Relaxed structures: CuAlS2

A uniaxial stress strained CuAlS2 along [100]. Positive strain is tensile. The atoms and the rest of the lattice relaxed, so that the only stress is the imposed one.

CuAlS2 (I-42d), +1.5% uniaxial strain along [100], relaxed in PBE (GPAW):
{"group": "I2_12_12_1", "cell": {"a": 5.321, "b": 5.429, "c": 10.51}, "sites": [["Al", "4c", 0, 0.25, 0.1254], ["Cu", "4c", 0, 0.25, 0.6246], ["S", "4a", 0.243, 0, 0.25], ["S", "4b", 0.25, 0.4916, 0]]}

CuAlS2 (I-42d), +3% uniaxial strain along [100], relaxed in PBE (GPAW):
{"group": "I2_12_12_1", "cell": {"a": 5.295, "b": 5.509, "c": 10.45}, "sites": [["Al", "4c", 0, 0.25, 0.1259], ["Cu", "4c", 0, 0.25, 0.6241], ["S", "4a", 0.2434, 0, 0.25], ["S", "4b", 0.25, 0.4905, 0]]}

CuAlS2 (I-42d), +4.5% uniaxial strain along [100], relaxed in PBE (GPAW):
{"group": "I2_12_12_1", "cell": {"a": 5.269, "b": 5.589, "c": 10.39}, "sites": [["Al", "4c", 0, 0.25, 0.1264], ["Cu", "4c", 0, 0.25, 0.6236], ["S", "4a", 0.2437, 0, 0.25], ["S", "4b", 0.25, 0.4893, 0]]}

CuAlS2 (I-42d), +4.5% uniaxial strain along [100], other dimensions held, relaxed in PBE (GPAW):
{"group": "I2_12_12_1", "cell": {"a": 5.348, "b": 5.589, "c": 10.571}, "sites": [["Al", "4c", 0, 0.25, 0.1259], ["Cu", "4c", 0, 0.25, 0.6241], ["S", "4a", 0.2416, 0, 0.25], ["S", "4b", 0.25, 0.4885, 0]]}
